Nb3CuRh2 (C2/m)

This crystal was built from NbRh (P2/m) by replacing 33.3% of the Rh by Cu in an ordered pattern.

The geometry is from r2SCAN (500 eV cutoff) under symmetry constraints. Values from the hybrid HSE06 and PBEsol follow a separate relaxation.

Computing times, on virtual CPUs of a shared AMD EPYC server
Method | k-points | One run
r2SCAN | 6×6×5 | 89 s on 1 CPU
PBEsol | 6×6×5 | 55 s on 1 CPU
r2SCAN (second run) | 6×6×5 | 74 s on 1 CPU
HSE06 | 6×6×5 | 85 s on 8 CPUs
One run is the wall time to compute the 12-atom cell from scratch, at fixed geometry with those k-points, plus any analysis of its bands, orbitals and charges, which differs between methods.

HSE06 tends to make a metal's bands too wide and its moments too large, so a GGA is often nearer to measurement. The density of states is a broadened average over interpolated bands, and can be 20% or more from the value at the Fermi level itself.

The crystal is monoclinic (C2/m). Its primitive cell in extended XYZ format, in Å:
12
Lattice="-4.8375 2.799 -0.0497 -4.8375 -2.799 -0.0497 3.213 0 6.8473" pbc="T T T"
Nb 0 0 0
Nb -4.838 0 -0.05
Nb 0.081 -0.013 4.572
Nb -4.756 0.013 4.522
Nb -6.544 0.013 2.176
Nb -1.706 -0.013 2.226
Rh -2.419 -1.4 -0.025
Rh -2.419 1.4 -0.025
Rh -4.082 1.4 2.285
Rh -2.38 -1.4 4.463
Cu -4.074 -1.4 2.232
Cu -2.388 1.4 4.516

Formation energy (eV/atom): r2SCAN gives −0.263, HSE06 gives −0.304, PBEsol gives −0.250
Volume per atom (Å³): r2SCAN gives 15.38, HSE06 gives 15.24, PBEsol gives 15.07
Density of states within 0.4 eV of E_F (states/eV per atom): r2SCAN gives 0.83, HSE06 gives 0.65, PBEsol gives 0.87

It has no band gap in r2SCAN, and the states at the Fermi level are mainly Nb d and Rh d. It has none in HSE06 either.

At 0 K, r2SCAN finds no imaginary vibration at the zone centre, though PBEsol finds almost no stiffness against one strain. Its r2SCAN energy of mixing from NbRh and NbCu in the P2/m structure is −3 meV/atom.